NaBaCoH6 (F-43m)

The starting structure is a calculated one, made by putting other elements into a structure from the Materials Project or the Crystallography Open Database and relaxing it with the learned potential PET-OMat.

Method
HSE06: hybrid DFT (VASP), gave the structure
r2SCAN: meta-GGA DFT (VASP), relaxed for itself
PET-OMat-S: machine-learned potential, relaxed for itself

Computing times, on virtual CPUs of a shared Intel Xeon server
Method | k-points | One run
HSE06 (VASP) | 3×3×3 | not given
r2SCAN (VASP) | 6×6×6 | not given
rSCAN (GPAW) | 6×6×6 | 3.1 min on 2 CPUs
LC-ωPBE (VASP) | 3×3×3 | not given
HSE06+BSE (VASP) | 6×6×6 | not given
PET-OMat-S | n/a | under 1 s on 1 CPU
PBEsol+DMFT (w2dynamics) | 8×8×8 | not given
One run is the wall time to compute the 9-atom cell from scratch, at fixed geometry with those k-points, plus any analysis of its bands, orbitals and charges, which differs between methods. Semilocal runs correct the energies, forces and stresses of HSE06 (VASP) and LC-ωPBE (VASP) for a coarse k-mesh, and a single run's time leaves them out. The time of a method with +BSE in its name includes its semilocal bands and screening, but not the run whose gap it borrows. DMFT's k-points and times are for primitive cells, which can have fewer atoms, and one run covers its bands and all the iterations of its loop.

The properties listed below are for a state with no moment on Co. The HSE06 k-mesh is coarse, which can put its gap about 0.05 eV off.

Structure
The crystal is cubic (F-43m). Its primitive cell in JSON:
{"lattice_angstrom": [[-2.6732, 3.7805, 2.6732], [0.0, 0.0, 5.3464], [2.6732, 3.7805, 2.6732]], "species": ["H", "H", "H", "H", "H", "H", "Na", "Co", "Ba"], "fractional": [[0.9547, 0.5453, 0.5453], [0.9547, 0.9547, 0.5453], [0.5453, 0.9547, 0.9547], [0.5453, 0.5453, 0.9547], [0.5453, 0.9547, 0.5453], [0.9547, 0.5453, 0.9547], [0.0, 0.0, 0.0], [0.75, 0.75, 0.75], [0.5, 0.5, 0.5]]}

Stability
At 0 K, PBEsol in the program GPAW finds no imaginary vibration at the zone centre.

Properties
Band gap (eV): HSE06 gives 4.41, r2SCAN gives 2.43
Formation energy (eV/atom): HSE06 gives −0.447, r2SCAN gives −0.454, PET-OMat-S gives −0.385
Volume per atom (Å³): HSE06 gives 12.01, r2SCAN gives 12.02, PET-OMat-S gives 12.38
Bulk modulus (GPa): PET-OMat-S gives 34

In HSE06 the gap is nearly direct; the valence edge is mainly Co d. LC-ωPBE typically makes a semiconductor's gap 4.5 eV too wide. The hybrid LC-ωPBE in the program VASP disagrees on the band gap, giving 9.66 eV. Dynamical mean-field theory (PBEsol+DMFT in w2dynamics; U = 7.3 eV and J = 0.88 eV on Co d) describes the paramagnet at 600 K. Such results depend on U and J, and a gap is typically 0.6 eV off. The paramagnet is an insulator, whose states are 96% Co d just below the gap and 36% just above. It has a gap of about 1.9 eV and no large unscreened d moment. Excitons were added by the Bethe-Salpeter equation (HSE06+BSE, in VASP), on r2SCAN bands moved rigidly to the gap of HSE06. In tests, such excitons' binding energies lay 10 to 90% above those of published calculations. The ions are held still. In a polar crystal their screening weakens the real binding, at times severalfold if it is well under 1 eV. In HSE06+BSE, the lowest direct exciton's binding energy is 1.97 eV. The binding energy counts from the smallest direct gap, and that exciton is dark or weak.